Crystal record: Sc2OsAu (P4/mmm)

Sc2OsAu was modelled from Sc2RuNi (P4/mmm) by replacing Ru by Os, then replacing Ni by Au.

Our DFT code relaxed the cell in r2SCAN, with our DFT code's soft PAW datasets, plane waves to 500 eV, Gaussian smearing of 0.1 eV. A copy was also relaxed with the hybrid HSE06 (our DFT code) and PBEsol (our DFT code).

Computing times, on virtual CPUs of a shared AMD EPYC server
Method | k-points | One run
r2SCAN (our DFT code) | 13×13×7 | 30 s on 1 CPU
r2SCAN (VASP) | 13×13×7 | not given
PBEsol (our DFT code) | 13×13×7 | 19 s on 1 CPU
r2SCAN (our DFT code, second run) | 13×13×7 | 19 s on 1 CPU
OFR2 (VASP) | 13×13×7 | not given
HSEsol (our DFT code) | 11×11×6 | 30 s on 6 CPUs
HSE06 (our DFT code) | 11×11×6 | 31 s on 6 CPUs
RPA@r2SCAN (VASP) | n/a | not given
One run is the wall time to compute the 4-atom cell from scratch, at fixed geometry with those k-points, plus any analysis of its bands, orbitals and charges, which differs between methods. The RPA's time for a cell covers about twenty starts of its program, on the primitive cell and several k-meshes, which count as one run.

HSE06 tends to make a metal's bands too wide and its moments too large, so a GGA is often nearer to measurement. The density of states is a broadened average over interpolated bands, and can be 20% or more from the value at the Fermi level itself.

The crystal is tetragonal (P4/mmm). Its primitive cell in JSON:
{"lattice_angstrom": [[3.2489, 0.0, 0.0], [0.0, 3.2489, 0.0], [0.0, 0.0, 6.7798]], "species": ["Sc", "Sc", "Au", "Os"], "fractional": [[0.0, 0.0, 0.2722], [0.0, 0.0, 0.7278], [0.5, 0.5, 0.0], [0.5, 0.5, 0.5]]}

At 0 K, PBEsol finds no imaginary vibration at the zone centre. The RPA's numerical error is about 5 meV per atom in a crystal with a clear gap and 15 in one without, or at times three times that, so it doesn't resolve smaller differences. In RPA@r2SCAN (VASP), at the r2SCAN geometry, this crystal's formation energy from the elements is −0.649 eV/atom.

Formation energy (eV/atom): r2SCAN gives −0.746, HSE06 gives −0.761, PBEsol gives −0.667
Volume per atom (Å³): r2SCAN gives 17.89, HSE06 gives 17.91, PBEsol gives 17.45
Bulk modulus (GPa): r2SCAN gives 135, HSE06 gives 133, PBEsol gives 140
Density of states at E_F (states/eV per atom): r2SCAN gives 0.42, HSE06 gives 0.34, PBEsol gives 0.46
Shear modulus (GPa): r2SCAN gives 56, HSE06 gives 57, PBEsol gives 57
Debye temperature from elasticity (K): r2SCAN gives 286, HSE06 gives 290, PBEsol gives 287

It has no band gap in r2SCAN. It has none in HSEsol or HSE06 either.